Computed properties of Hf2ZrNi4Si4 (Immm)

The starting structure is a calculated one from the Open Quantum Materials Database.

Structure relaxed by r2SCAN in our DFT code. Relaxed separately: the hybrid HSE06 (our DFT code), PBEsol (our DFT code) and the machine-learned potential MACE-MPA-0.

Computing times, on virtual CPUs of a shared AMD EPYC server
Method | k-points | One run
r2SCAN (our DFT code) | 9×9×9 | 3.1 min on 1 CPU
r2SCAN (VASP) | 9×9×9 | not given
PBEsol (our DFT code) | 9×9×9 | 2.2 min on 1 CPU
r2SCAN (our DFT code, second run) | 9×9×9 | 1.7 min on 1 CPU
HSE06 (our DFT code) | 9×9×9 | 81 s on 16 CPUs
MACE-MPA-0 | n/a | under 1 s on 1 CPU
One run is the wall time to compute the 11-atom cell from scratch, at fixed geometry with those k-points, plus any analysis of its bands, orbitals and charges, which differs between methods.

The properties listed below are for a state with no moment on Ni. HSE06 tends to make a metal's bands too wide and its moments too large, so a GGA is often nearer to measurement. The density of states is a broadened average over interpolated bands, and can be 20% or more from the value at the Fermi level itself.

Property | r2SCAN | HSE06 | PBEsol | MACE-MPA-0
Formation energy (eV/atom) | −0.903 | −0.927 | −0.951 | −0.876
Volume per atom (Å³) | 13.93 | 13.93 | 13.77 | 14.23
Bulk modulus (GPa) | n/a | n/a | 189 | 172
Density of states within 0.4 eV of E_F (states/eV per atom) | 0.34 | 0.24 | 0.38 | n/a
Shear modulus (GPa) | n/a | n/a | 120 | 106
Debye temperature from elasticity (K) | n/a | n/a | 511 | 484
Highest phonon at Γ (cm⁻¹) | n/a | n/a | 412 | 377

It has no band gap in r2SCAN. It has none in HSE06 either.

At 0 K, PBEsol finds no imaginary vibration at the zone centre.

The crystal is orthorhombic, Immm (No. 71), with a = 3.831 Å, b = 6.358 Å, c = 12.586 Å. Its sites are Si 4g (0, 0.307, 0), 4j (1/2, 0, 0.2146); Ni 8l (0, 0.199, 0.1768); Zr 2b (1/2, 0, 0); Hf 4i (0, 0, 0.3733).